Ba6MoWO12 (R-3)

Ba6MoWO12 was modelled from Ca3MoO6 (R-3) by replacing Ca by Ba, then replacing 50% of the Mo by W in an ordered pattern.

We optimised the atoms and lattice with plane-wave HSE06 in our DFT code, keeping the symmetry. We then ran G0W0@HSE06 (VASP) on the result. For comparison we relaxed it with r2SCAN (our DFT code).

Computing times, on virtual CPUs of a shared AMD EPYC server
Method | k-points | One run
HSE06 (our DFT code) | 3×3×3 | 66 s on 2 CPUs
r2SCAN (our DFT code) | 3×3×3 | 50 s on 1 CPU
SCAN (VASP) | 3×3×3 | not given
mBEEF (VASP) | 3×3×3 | not given
TPSSh (VASP) | 2×2×2 | not given
G0W0@HSE06 (VASP) | 2×2×2 | not given
evGW0@r2SCAN (VASP) | 2×2×2 | not given
One run is the wall time to compute the 20-atom cell from scratch, at fixed geometry with those k-points, plus any analysis of its bands, orbitals and charges, which differs between methods.

The G0W0@HSE06 gap is rough, as its basis and k-mesh aren't fully converged. Spin-orbit coupling is left out of the properties listed below, though the crystal holds W.

Property | HSE06 | G0W0@HSE06 | r2SCAN
Band gap (eV) | 4.00 | 4.57 | 2.91
Formation energy (eV/atom) | −2.621 | n/a | −2.812
Volume per atom (Å³) | 18.30 | n/a | 18.43
Harmonic-mean electron mass (m_e) | n/a | n/a | 1.613

In HSE06 the gap is nearly direct. The self-consistent evGW0@r2SCAN in the program VASP gives a band gap of 4.46 eV.

At 0 K, HSE06 finds no imaginary vibration at the zone centre.

The crystal is trigonal (R-3). Its primitive cell in extended XYZ format, in Å:
20
Lattice="5.1316 2.9627 4.0117 -5.1316 2.9627 4.0117 0 -5.9255 4.0117" pbc="T T T"
O 4.548 -1.511 6.894
O -4.548 1.511 5.141
O -0.966 4.694 6.894
O 0.966 -4.694 5.141
O -3.583 -3.184 6.894
O 3.583 3.184 5.141
O -0.612 1.488 4.95
O 0.612 -1.488 7.086
O -0.982 -1.274 4.95
O 0.982 1.274 7.086
O 1.594 -0.214 4.95
O -1.594 0.214 7.086
Ba -0.971 -3.535 6.513
Ba 0.971 3.535 5.522
Ba 3.546 0.927 6.513
Ba -3.546 -0.927 5.522
Ba -2.576 2.608 6.513
Ba 2.576 -2.608 5.522
W 0 0 0
Mo 0 0 6.018